BaSr2Zr2SnO9 (Cmmm)

BaSr2Zr2SnO9 was built from Ba3Ti2SnO9 (Cmmm; itself made from BaTiO3 by substitution) by replacing Ti by Zr, then replacing 66.7% of the Ba by Sr in an ordered pattern.

Our DFT code relaxed the cell in r2SCAN, with our DFT code's soft PAW datasets, plane waves to 500 eV, Gaussian smearing of 0.02 eV. That geometry also served for the hybrid B3LYP (our DFT code). A copy was also relaxed with PBE (our DFT code) and the machine-learned potential MACE-MPA-0.

Computing times, on virtual CPUs of a shared Intel Xeon (Granite Rapids) server
Method | k-points | One run
r2SCAN (our DFT code) | 5×5×6 | 74 s on 1 CPU
r2SCAN (VASP) | 5×5×6 | not given
PBE (our DFT code) | 5×5×6 | 49 s on 1 CPU
TPSS (VASP) | 5×5×6 | not given
B3LYP (our DFT code) | 3×3×4 | 4.2 min on 2 CPUs
MACE-MPA-0 | n/a | under 1 s on 1 CPU
One run is the wall time to compute the 15-atom cell from scratch, at fixed geometry with those k-points, plus any analysis of its bands, orbitals and charges, which differs between methods.

A machine-learned potential finds that this structure, once disturbed, distorts and gains at least 9 meV per atom.

data_BaSr2Zr2SnO9
_symmetry_space_group_name_H-M 'Cmmm'
_symmetry_Int_Tables_number 65
_cell_length_a 5.845
_cell_length_b 17.536
_cell_length_c 4.151
_cell_angle_alpha 90
_cell_angle_beta 90
_cell_angle_gamma 90
loop_
_atom_site_label
_atom_site_fract_x
_atom_site_fract_y
_atom_site_fract_z
O1 0 0 0.5
O2 0.2435 0.0839 0
O3 0 0.3314 0.5
O4 0.25 0.25 0
Zr1 0 0.3328 0
Sn1 0 0 0
Ba1 0 0.5 0.5
Sr1 0 0.1648 0.5

Zr has 6 O at 2.06 to 2.09 Å; Sn has 6 O at 2.05 to 2.08 Å.

Property | Method and value
Band gap (eV) | r2SCAN gives 4.35, B3LYP gives 5.73, PBE gives 3.69
Formation energy (eV/atom) | r2SCAN gives −3.205, PBE gives −2.902, MACE-MPA-0 gives −3.022
Volume per atom (Å³) | r2SCAN gives 14.18, PBE gives 14.50, MACE-MPA-0 gives 14.70
Harmonic-mean electron mass (m_e) | r2SCAN gives 0.879, PBE gives 0.516

In r2SCAN the gap is indirect; the valence edge is mainly O p; the conduction edge is mainly Zr d.

At 0 K, PBE finds it unstable, with imaginary vibration at the zone centre (down to 82i cm⁻¹).